Crystal record: Pb2MgSbAs (Cmc21)

This crystal was built from Ca2MgSbBi (Cmc21) by replacing Ca by Pb, then replacing Bi by As.

Method
The geometry is from HSE06 (VASP, 450 eV cutoff) under symmetry constraints. Single-point runs followed with mBEEF (VASP). Values from r2SCAN (VASP) and the machine-learned potential PET-OMat-S follow a separate relaxation.

Computing times, on virtual CPUs of a shared Intel Xeon server
Method | k-points | One run
HSE06 (VASP) | 4×2×4 | 12 min on 16 CPUs
r2SCAN (VASP) | 6×4×6 | 4.6 min on 2 CPUs
mBEEF (VASP) | 6×4×6 | 4.6 min on 2 CPUs
SCAN (VASP) | 6×4×6 | 9.4 min on 2 CPUs
PET-OMat-S | n/a | under 1 s on 1 CPU
One run is the wall time to compute the 10-atom cell from scratch, at fixed geometry with those k-points, plus any analysis of its bands, orbitals and charges, which differs between methods. Semilocal runs correct the energies, forces and stresses of HSE06 (VASP) for a coarse k-mesh, and a single run's time leaves them out.

Spin-orbit coupling is left out of the properties listed below, though the crystal holds Pb and Sb. mBEEF is a meta-GGA that was fitted to molecules, solids and adsorption together. mBEEF typically makes a semiconductor's gap 0.5 eV too narrow. The HSE06 k-mesh is coarse, which can put its gap about 0.05 eV off.

Structure
The crystal is orthorhombic, Cmc21 (No. 36), with a = 4.551 Å, b = 16.677 Å, c = 7.744 Å. Its sites are Mg 4a (0, 0.5989, 0.340); Pb 4a (0, 0.0360, 0.021), 4a (0, 0.2021, 0.630); Sb 4a (0, 0.4290, 0.216); As 4a (0, 0.1737, 0.252).

Stability
At 0 K, PET-OMat-S finds no imaginary vibration in a supercell of 80 atoms.

Properties
Band gap (eV): HSE06 gives 0.51, r2SCAN gives 0.38, mBEEF gives 0.31
Formation energy (eV/atom): HSE06 gives −0.184, r2SCAN gives −0.211, PET-OMat-S gives −0.138
Volume per atom (Å³): HSE06 gives 29.39, r2SCAN gives 29.58, PET-OMat-S gives 30.26
Bulk modulus (GPa): PET-OMat-S gives 31
Harmonic-mean hole mass (m_e): r2SCAN gives 0.15

In HSE06 the gap is indirect.